Computed properties of SbNbS4 (P2/m)

The starting structure is that of SnS2 (P-3m1), with Sn replaced by equal parts of Sb and Nb in one ordered arrangement.

Method
We optimised the atoms and lattice with plane-wave PBE+D3(BJ), keeping the symmetry.

Computing times, on virtual CPUs of a shared Intel Xeon (Granite Rapids) server
Method | k-points | One run
PBE+D3(BJ) | 7×11×6 | 91 s on 1 CPU
r2SCAN+D3(BJ)-ATM+SOC | 7×11×6 | 6.9 min on 2 CPUs
One run is the wall time to compute the 6-atom cell from scratch, at fixed geometry with those k-points, plus any analysis of its bands, orbitals and charges, which differs between methods.

The density of states is a broadened average over interpolated bands, and can be 20% or more from the value at the Fermi level itself. The formation energy's elemental references include the S8 molecule.

Structure
The crystal is monoclinic (P2/m). Its primitive cell in extended XYZ format, in Å:
6
Lattice="5.5577 0 -0.0981 0 3.5538 0 -0.0995 0 6.5056" pbc="T T T"
S 4.076 0 4.164
S 1.374 1.777 5.24
S 4.084 1.777 1.167
S 1.382 0 2.243
Nb -0.05 1.777 3.253
Sb 0 0 0

Stability
At 0 K, PBE+D3(BJ) finds it unstable, with imaginary vibration at the zone centre (down to 25i cm⁻¹).

Properties
Formation energy (eV/atom): PBE+D3(BJ) gives −0.712
Volume per atom (Å³): PBE+D3(BJ) gives 21.41
Bulk modulus (GPa): PBE+D3(BJ) gives 39
Density of states at E_F (states/eV per atom): PBE+D3(BJ) gives 0.20
Shear modulus (GPa): PBE+D3(BJ) gives 29
Highest phonon at Γ (cm⁻¹): PBE+D3(BJ) gives 333

It has no band gap in PBE+D3(BJ), and the states at the Fermi level are mainly Nb d and S p.